Relaxed structures: Rb2NaCrF6

In Rb2NaCrF6, one Rb atom in 6 was replaced by Sr, Cs or Ba. All runs used one cell of 30 atoms, in which the atoms and the lattice relaxed.

Rb2NaCrF6 (Fm-3m), spin-polarized, relaxed in r2SCAN:
{"group": "Fm-3m", "cell": {"a": 8.393}, "sites": [["Cr", "4b", 0, 0, 0.5], ["F", "24e", 0, 0, 0.2714], ["Na", "4a", 0, 0, 0], ["Rb", "8c", 0.25, 0.25, 0.25]]}

Sr substituting for Rb in Rb2NaCrF6 (Fm-3m), 1 in 6, spin-polarized, relaxed in r2SCAN:
30
Lattice="-0.0022 4.2388 -4.1695 0.0038 4.2428 4.1732 12.4991 0.0006 -4.1623" pbc="T T T"
F 8.318 4.24 -6.405
F 6.053 4.14 -4.163
Cr 4.102 4.246 -4.179
Na 8.334 4.241 -4.151
F 10.613 4.332 -4.213
Na 12.473 8.44 -4.177
F 8.374 1.924 -4.149
F 2.161 4.461 -4.087
F 8.292 6.559 -4.146
Sr 2.068 6.312 -2.271
F 4.047 4.177 -2.228
Rb 2.081 2.103 -2.132
Rb 10.434 2.127 -2.072
Rb 6.228 6.364 -2.069
Rb 6.222 2.124 -2.038
F 0.18 4.185 -1.957
Rb 10.451 6.36 -2.039
F 8.347 4.245 -1.893
F 0.385 6.269 -0.32
F 3.775 6.454 -0.349
Cr 0.065 4.229 -0.004
Cr 8.335 4.244 0.024
F 10.249 4.193 0.037
Na 4.19 4.274 -0.007
F 6.42 4.293 0.011
F 4.089 2.062 0.243
F 0.072 2.169 0.22
F 2.001 4.002 0.154
F 0.044 4.296 1.942
F 4.086 4.352 2.22

Sr substituting for Rb in Rb2NaCrF6 (Fm-3m), 1 in 6, spin-polarized, relaxed in PBEsol:
30
Lattice="-0.0055 4.2311 -4.157 0.0135 4.2512 4.1771 12.5307 0.002 -4.1384" pbc="T T T"
F 8.304 4.242 -6.376
F 10.665 4.337 -4.26
Cr 4.113 4.244 -4.167
Na 12.508 8.426 -4.152
F 8.406 1.931 -4.124
F 6.055 4.115 -4.087
Na 8.354 4.248 -4.123
F 2.17 4.475 -4.132
F 8.305 6.565 -4.109
Sr 2.075 6.201 -2.283
Rb 2.088 2.058 -2.154
F 3.979 4.127 -2.228
F 12.474 4.392 -2.216
Rb 10.449 2.144 -2.05
Rb 6.276 2.14 -2.007
Rb 6.251 6.391 -2.034
Rb 10.444 6.373 -2.002
F 0.276 4.133 -1.928
F 8.405 4.26 -1.864
F 0.417 6.24 -0.353
F 3.76 6.476 -0.41
Cr 0.075 4.22 0.009
Na 4.201 4.278 0.014
F 6.448 4.319 0.002
Cr 8.363 4.259 0.049
F 10.279 4.192 0.094
F 4.114 2.053 0.318
F 0.06 2.176 0.282
F 2.001 3.959 0.267
F 4.215 4.471 2.253

Cs substituting for Rb in Rb2NaCrF6 (Fm-3m), 1 in 6, spin-polarized, relaxed in r2SCAN:
{"group": "I-4m2", "cell": {"a": 5.969, "c": 25.336}, "sites": [["Cr", "2b", 0, 0, 0.5], ["Cr", "4e", 0, 0, 0.1648], ["Cs", "2c", 0, 0.5, 0.25], ["F", "4e", 0, 0, 0.0893], ["F", "4e", 0, 0, 0.241], ["F", "4e", 0, 0, 0.4243], ["F", "8g", 0.2277, 0.2277, 0.5], ["F", "16j", 0.2252, 0.2301, 0.8356], ["Na", "2a", 0, 0, 0], ["Na", "4e", 0, 0, 0.3341], ["Rb", "2d", 0, 0.5, 0.75], ["Rb", "4f", 0, 0.5, 0.0823], ["Rb", "4f", 0, 0.5, 0.5823]]}

Cs substituting for Rb in Rb2NaCrF6 (Fm-3m), 1 in 6, spin-polarized, relaxed in PBEsol:
{"group": "I-4m2", "cell": {"a": 5.966, "c": 25.316}, "sites": [["Cr", "2b", 0, 0, 0.5], ["Cr", "4e", 0, 0, 0.165], ["Cs", "2c", 0, 0.5, 0.25], ["F", "4e", 0, 0, 0.0896], ["F", "4e", 0, 0, 0.241], ["F", "4e", 0, 0, 0.4244], ["F", "8g", 0.2271, 0.2271, 0.5], ["F", "16j", 0.2248, 0.2293, 0.8353], ["Na", "2a", 0, 0, 0], ["Na", "4e", 0, 0, 0.3341], ["Rb", "2d", 0, 0.5, 0.75], ["Rb", "4f", 0, 0.5, 0.0824], ["Rb", "4f", 0, 0.5, 0.5825]]}

Ba substituting for Rb in Rb2NaCrF6 (Fm-3m), 1 in 6, spin-polarized, relaxed in r2SCAN:
{"group": "I-4m2", "cell": {"a": 5.98, "c": 25.029}, "sites": [["Ba", "2c", 0, 0.5, 0.25], ["Cr", "2b", 0, 0, 0.5], ["Cr", "4e", 0, 0, 0.1681], ["F", "4e", 0, 0, 0.0909], ["F", "4e", 0, 0, 0.2455], ["F", "4e", 0, 0, 0.4237], ["F", "8g", 0.2274, 0.2274, 0.5], ["F", "16j", 0.2288, 0.2479, 0.1715], ["Na", "2a", 0, 0, 0], ["Na", "4e", 0, 0, 0.3352], ["Rb", "2d", 0, 0.5, 0.75], ["Rb", "4f", 0, 0.5, 0.0835], ["Rb", "4f", 0, 0.5, 0.5852]]}

Ba substituting for Rb in Rb2NaCrF6 (Fm-3m), 1 in 6, spin-polarized, relaxed in PBEsol:
{"group": "I-4m2", "cell": {"a": 5.968, "c": 25.058}, "sites": [["Ba", "2c", 0, 0.5, 0.25], ["Cr", "2b", 0, 0, 0.5], ["Cr", "4e", 0, 0, 0.1688], ["F", "4e", 0, 0, 0.092], ["F", "4e", 0, 0, 0.2459], ["F", "4e", 0, 0, 0.4235], ["F", "8g", 0.2289, 0.2289, 0.5], ["F", "16j", 0.2263, 0.2467, 0.1723], ["Na", "2a", 0, 0, 0], ["Na", "4e", 0, 0, 0.3354], ["Rb", "2d", 0, 0.5, 0.75], ["Rb", "4f", 0, 0.5, 0.083], ["Rb", "4f", 0, 0.5, 0.5839]]}
